Relaxed structures: Nd2CoO4

In Nd2CoO4, every Nd atom was replaced by Y, La, Ce or Pr. Each began in the structure of Nd2CoO4, and the atoms and the lattice relaxed within its symmetry.

La2CoO4 (I4/mmm), held on the lattice of Nd2CoO4, spin-polarized, relaxed in PBE (VASP):
{"group": "I4/mmm", "cell": {"a": 3.772, "c": 12.52}, "sites": [["Co", "2a", 0, 0, 0], ["La", "4e", 0, 0, 0.3628], ["O", "4c", 0, 0.5, 0], ["O", "4e", 0, 0, 0.1781]]}
